Relaxed structures: Ga3Al2BAs6

One point defect at a time was put into Ga3Al2BAs6: As vacancy (site 2 of 6); Ga-on-As antisite (site 5 of 6). The perfect cell has 48 atoms. Its lattice was held, and the atoms relaxed.

Ga3Al2BAs6 (P3m1), relaxed in r2SCAN (VASP):
{"group": "P3m1", "cell": {"a": 3.919, "c": 19.257}, "sites": [["Al", "1b", "1/3", "2/3", 0.6567], ["Al", "1c", "2/3", "1/3", 0.8289], ["As", "1a", 0, 0, 0.3879], ["As", "1a", 0, 0, 0.8734], ["As", "1b", "1/3", "2/3", 0.0451], ["As", "1b", "1/3", "2/3", 0.5287], ["As", "1c", "2/3", "1/3", 0.2166], ["As", "1c", "2/3", "1/3", 0.7015], ["B", "1a", 0, 0, 0.4952], ["Ga", "1a", 0, 0, 0.0005], ["Ga", "1b", "1/3", "2/3", 0.1721], ["Ga", "1c", "2/3", "1/3", 0.3435]]}

Ga3Al2BAs6 (P3m1), relaxed in PBEsol (GPAW):
{"group": "P3m1", "cell": {"a": 3.924, "c": 19.321}, "sites": [["Al", "1b", "1/3", "2/3", 0.1719], ["Al", "1c", "2/3", "1/3", 0.3441], ["As", "1a", 0, 0, 0.1271], ["As", "1a", 0, 0, 0.6108], ["As", "1b", "1/3", "2/3", 0.299], ["As", "1b", "1/3", "2/3", 0.7827], ["As", "1c", "2/3", "1/3", 0.4719], ["As", "1c", "2/3", "1/3", 0.9548], ["B", "1a", 0, 0, 0.504], ["Ga", "1a", 0, 0, 0], ["Ga", "1b", "1/3", "2/3", 0.6558], ["Ga", "1c", "2/3", "1/3", 0.8278]]}

Ga3Al2BAs6 (P3m1), relaxed in vdW-DF2 (VASP):
{"group": "P3m1", "cell": {"a": 4.068, "c": 19.912}, "sites": [["Al", "1b", "1/3", "2/3", 0.8273], ["Al", "1c", "2/3", "1/3", 0.6572], ["As", "1a", 0, 0, 0.3907], ["As", "1a", 0, 0, 0.8703], ["As", "1b", "1/3", "2/3", 0.2175], ["As", "1b", "1/3", "2/3", 0.7005], ["As", "1c", "2/3", "1/3", 0.0439], ["As", "1c", "2/3", "1/3", 0.5302], ["B", "1a", 0, 0, 0.4966], ["Ga", "1a", 0, 0, 0.9986], ["Ga", "1b", "1/3", "2/3", 0.3454], ["Ga", "1c", "2/3", "1/3", 0.172]]}

A neutral As vacancy (site 2 of 6) in Ga3Al2BAs6 (P3m1), 48-atom cell, spin-polarized, relaxed in r2SCAN (VASP):
{"group": "P3m1", "cell": {"a": 7.839, "c": 19.257}, "sites": [["Al", "1a", 0, 0, 0.1923], ["Al", "1c", "2/3", "1/3", 0.3428], ["Al", "3d", 0.158, 0.316, 0.338], ["Al", "3d", 0.5009, 0.0018, 0.1709], ["As", "1a", 0, 0, 0.7831], ["As", "1b", "1/3", "2/3", 0.1273], ["As", "1b", "1/3", "2/3", 0.6079], ["As", "1c", "2/3", "1/3", 0.4702], ["As", "1c", "2/3", "1/3", 0.9602], ["As", "3d", 0.1624, 0.3248, 0.4677], ["As", "3d", 0.1665, 0.3331, 0.9558], ["As", "3d", 0.3225, 0.1612, 0.132], ["As", "3d", 0.3322, 0.1661, 0.6102], ["As", "3d", 0.5, 0.0001, 0.2979], ["As", "3d", 0.5003, 0.0006, 0.7831], ["B", "1b", "1/3", "2/3", 0.4987], ["B", "3d", 0.3304, 0.1652, 0.5023], ["Ga", "1a", 0, 0, 0.6558], ["Ga", "1b", "1/3", "2/3", 0.0005], ["Ga", "1c", "2/3", "1/3", 0.8304], ["Ga", "3d", 0.1666, 0.3331, 0.8281], ["Ga", "3d", 0.3285, 0.1642, 0.0031], ["Ga", "3d", 0.5, 0.0001, 0.6548]]}

A neutral As vacancy (site 2 of 6) in Ga3Al2BAs6 (P3m1), 48-atom cell, spin-polarized, relaxed in PBEsol (GPAW):
{"group": "P3m1", "cell": {"a": 7.847, "c": 19.321}, "sites": [["Al", "1a", 0, 0, 0.1975], ["Al", "1c", "2/3", "1/3", 0.3427], ["Al", "3d", 0.155, 0.3101, 0.3375], ["Al", "3d", 0.5014, 0.0028, 0.1714], ["As", "1a", 0, 0, 0.7826], ["As", "1b", "1/3", "2/3", 0.1281], ["As", "1b", "1/3", "2/3", 0.6057], ["As", "1c", "2/3", "1/3", 0.4702], ["As", "1c", "2/3", "1/3", 0.9614], ["As", "3d", 0.0011, 0.5006, 0.2984], ["As", "3d", 0.1621, 0.3241, 0.4675], ["As", "3d", 0.1666, 0.3331, 0.9559], ["As", "3d", 0.3189, 0.1594, 0.1334], ["As", "3d", 0.332, 0.166, 0.6087], ["As", "3d", 0.5005, 0.001, 0.7825], ["B", "1b", "1/3", "2/3", 0.4968], ["B", "3d", 0.3305, 0.1653, 0.5013], ["Ga", "1a", 0, 0, 0.6553], ["Ga", "1b", "1/3", "2/3", 0.0012], ["Ga", "1c", "2/3", "1/3", 0.8311], ["Ga", "3d", 0, 0.5, 0.654], ["Ga", "3d", 0.1666, 0.3333, 0.8281], ["Ga", "3d", 0.3274, 0.1637, 0.0042]]}

A neutral As vacancy (site 2 of 6) in Ga3Al2BAs6 (P3m1), 48-atom cell, spin-polarized, relaxed in vdW-DF2 (VASP):
{"group": "P3m1", "cell": {"a": 8.137, "c": 19.912}, "sites": [["Al", "1a", 0, 0, 0.1881], ["Al", "1c", "2/3", "1/3", 0.3432], ["Al", "3d", 0.1631, 0.3261, 0.3396], ["Al", "3d", 0.5009, 0.0018, 0.1716], ["As", "1a", 0, 0, 0.7828], ["As", "1b", "1/3", "2/3", 0.1301], ["As", "1b", "1/3", "2/3", 0.6076], ["As", "1c", "2/3", "1/3", 0.4695], ["As", "1c", "2/3", "1/3", 0.9594], ["As", "3d", 0.1623, 0.3246, 0.4678], ["As", "3d", 0.1668, 0.3335, 0.9565], ["As", "3d", 0.3261, 0.163, 0.1329], ["As", "3d", 0.3319, 0.1659, 0.6085], ["As", "3d", 0.5003, 0.0006, 0.7825], ["As", "3d", 0.5009, 0.0019, 0.2984], ["B", "1b", "1/3", "2/3", 0.5008], ["B", "3d", 0.3283, 0.1642, 0.5024], ["Ga", "1a", 0, 0, 0.6549], ["Ga", "1b", "1/3", "2/3", 0.0018], ["Ga", "1c", "2/3", "1/3", 0.8293], ["Ga", "3d", 0.1667, 0.3335, 0.8277], ["Ga", "3d", 0.3297, 0.1648, 0.003], ["Ga", "3d", 0.5004, 0.0007, 0.6536]]}

A neutral Ga-on-As antisite (site 5 of 6) in Ga3Al2BAs6 (P3m1), 48-atom cell, relaxed in r2SCAN (VASP):
{"group": "P3m1", "cell": {"a": 7.839, "c": 19.257}, "sites": [["Al", "1a", 0, 0, 0.1712], ["Al", "1c", "2/3", "1/3", 0.3423], ["Al", "3d", 0.1667, 0.3334, 0.3429], ["Al", "3d", 0.5006, 0.0012, 0.1719], ["As", "1a", 0, 0, 0.2984], ["As", "1b", "1/3", "2/3", 0.1298], ["As", "1b", "1/3", "2/3", 0.6115], ["As", "1c", "2/3", "1/3", 0.4693], ["As", "1c", "2/3", "1/3", 0.9546], ["As", "3d", 0.0013, 0.5006, 0.7831], ["As", "3d", 0.1672, 0.3344, 0.4704], ["As", "3d", 0.1682, 0.3363, 0.9572], ["As", "3d", 0.3324, 0.1662, 0.6098], ["As", "3d", 0.3337, 0.1668, 0.1272], ["As", "3d", 0.5, 0.0001, 0.2986], ["B", "1b", "1/3", "2/3", 0.5041], ["B", "3d", 0.3369, 0.1684, 0.503], ["Ga", "1a", 0, 0, 0.6558], ["Ga", "1a", 0, 0, 0.7787], ["Ga", "1b", "1/3", "2/3", 0.0039], ["Ga", "1c", "2/3", "1/3", 0.8272], ["Ga", "3d", 0.165, 0.3299, 0.8312], ["Ga", "3d", 0.3342, 0.1671, 0.0003], ["Ga", "3d", 0.5007, 0.0014, 0.6554]]}

A neutral Ga-on-As antisite (site 5 of 6) in Ga3Al2BAs6 (P3m1), 48-atom cell, relaxed in PBEsol (GPAW):
{"group": "P3m1", "cell": {"a": 7.847, "c": 19.321}, "sites": [["Al", "1a", 0, 0, 0.1719], ["Al", "1c", "2/3", "1/3", 0.3431], ["Al", "3d", 0.1668, 0.3336, 0.3437], ["Al", "3d", 0.5007, 0.0014, 0.1726], ["As", "1a", 0, 0, 0.2989], ["As", "1b", "1/3", "2/3", 0.1305], ["As", "1b", "1/3", "2/3", 0.6102], ["As", "1c", "2/3", "1/3", 0.4698], ["As", "1c", "2/3", "1/3", 0.9543], ["As", "3d", 0.002, 0.501, 0.7827], ["As", "3d", 0.1673, 0.3345, 0.4712], ["As", "3d", 0.1684, 0.3367, 0.9571], ["As", "3d", 0.3324, 0.1662, 0.6082], ["As", "3d", 0.3336, 0.1668, 0.1275], ["As", "3d", 0.5001, 0.0001, 0.299], ["B", "1b", "1/3", "2/3", 0.5034], ["B", "3d", 0.3374, 0.1687, 0.5022], ["Ga", "1a", 0, 0, 0.6549], ["Ga", "1a", 0, 0, 0.7775], ["Ga", "1b", "1/3", "2/3", 0.0046], ["Ga", "1c", "2/3", "1/3", 0.827], ["Ga", "3d", 0.1642, 0.3284, 0.8313], ["Ga", "3d", 0.3341, 0.1671, 0.0006], ["Ga", "3d", 0.5008, 0.0016, 0.6552]]}

A neutral Ga-on-As antisite (site 5 of 6) in Ga3Al2BAs6 (P3m1), 48-atom cell, relaxed in vdW-DF2 (VASP):
{"group": "P3m1", "cell": {"a": 8.137, "c": 19.912}, "sites": [["Al", "1a", 0, 0, 0.1728], ["Al", "1c", "2/3", "1/3", 0.3417], ["Al", "3d", 0.1668, 0.3337, 0.3424], ["Al", "3d", 0.5004, 0.0008, 0.1732], ["As", "1a", 0, 0, 0.2995], ["As", "1b", "1/3", "2/3", 0.1324], ["As", "1b", "1/3", "2/3", 0.6085], ["As", "1c", "2/3", "1/3", 0.4678], ["As", "1c", "2/3", "1/3", 0.9559], ["As", "3d", 0.0015, 0.5007, 0.7825], ["As", "3d", 0.1677, 0.3354, 0.4689], ["As", "3d", 0.1681, 0.3362, 0.9583], ["As", "3d", 0.3318, 0.1659, 0.6067], ["As", "3d", 0.3336, 0.1668, 0.1303], ["As", "3d", 0.5001, 0.0001, 0.2994], ["B", "1b", "1/3", "2/3", 0.5027], ["B", "3d", 0.3387, 0.1694, 0.5018], ["Ga", "1a", 0, 0, 0.6552], ["Ga", "1a", 0, 0, 0.7785], ["Ga", "1b", "1/3", "2/3", 0.0053], ["Ga", "1c", "2/3", "1/3", 0.8271], ["Ga", "3d", 0.1646, 0.3291, 0.8313], ["Ga", "3d", 0.3342, 0.1671, 0.0022], ["Ga", "3d", 0.501, 0.002, 0.6538]]}
